WAgNi4 (F-43m)

WAgNi4 was built from WPdNi4 (F-43m) by replacing Pd by Ag.

Method
r2SCAN: meta-GGA DFT (our DFT code), gave the structure
HSE06: hybrid DFT (our DFT code), relaxed for itself

Computing times, on virtual CPUs of a shared Intel Xeon server
Method | k-points | One run
r2SCAN (our DFT code) | 10×10×10 | 84 s on 1 CPU
r2SCAN+rVV10 (VASP) | 10×10×10 | not given
mBEEF (VASP) | 10×10×10 | not given
HISS (our DFT code) | 8×8×8 | 88 s on 6 CPUs
HSE06 (our DFT code) | 8×8×8 | 94 s on 6 CPUs
One run is the wall time to compute the 6-atom cell from scratch, at fixed geometry with those k-points, plus any analysis of its bands, orbitals and charges, which differs between methods.

The properties listed below are for a state with no moment on Ni. The plasma energy is the unscreened one, from the bands' slopes on the Fermi surface, which was sampled on a fine grid of its own, and not on the k-mesh. It is not the plasmon's energy, which is shifted by transitions between bands. Among metals that have been measured, Drude fits to optical data mostly come within 10% of such values for simple and noble metals. They are up to about 40% lower for transition metals and their compounds, and lower still for strongly correlated ones. Spin-orbit coupling can matter with W: in tests on metals with 5d elements, it lowered the plasma energy by 5% typically and 17% at most. The resistivity is only the part that phonons cause in a perfect, ordered crystal, by the Boltzmann equation with harmonic phonons and no thermal expansion. In tests, half of 74 compounds measured 1.1 to 2 times r2SCAN's value, or 1.2 to 2.1 times PBEsol's, in part from their defects. A quarter measured more, carbides often several times as much, and a few about a third less than was computed. Spin-orbit coupling is left out, and can matter with W: in tests with Ta, W, Re, Ir and Pt, leaving it out put the resistivity 4 to 36% low. HSE06 tends to make a metal's bands too wide and its moments too large, so a GGA is often nearer to measurement.

Properties
Formation energy (eV/atom): r2SCAN gives 0.178, HSE06 gives 0.341
Volume per atom (Å³): r2SCAN gives 12.08, HSE06 gives 12.04
Resistivity from phonons at 300 K (mean over directions), in μΩ cm: r2SCAN gives 47.9
Drude plasma energy (mean over directions), in eV: r2SCAN gives 3.17

It has no band gap in r2SCAN, and the states at the Fermi level are mainly Ni d. It has none in HISS or HSE06 either.

Stability
At 0 K, r2SCAN finds no imaginary vibration in a supercell of 384 atoms, though HSE06 finds it unstable, with imaginary vibration at the zone centre (down to 27i cm⁻¹). In r2SCAN it is unstable against its elements.

Structure
The crystal is cubic (F-43m). Its primitive cell in JSON:
{"lattice_angstrom": [[0.0, 3.3092, 3.3092], [3.3092, 0.0, 3.3092], [3.3092, 3.3092, 0.0]], "species": ["Ni", "Ni", "Ni", "Ni", "Ag", "W"], "fractional": [[0.3747, 0.876, 0.3747], [0.3747, 0.3747, 0.876], [0.3747, 0.3747, 0.3747], [0.876, 0.3747, 0.3747], [0.75, 0.75, 0.75], [0.0, 0.0, 0.0]]}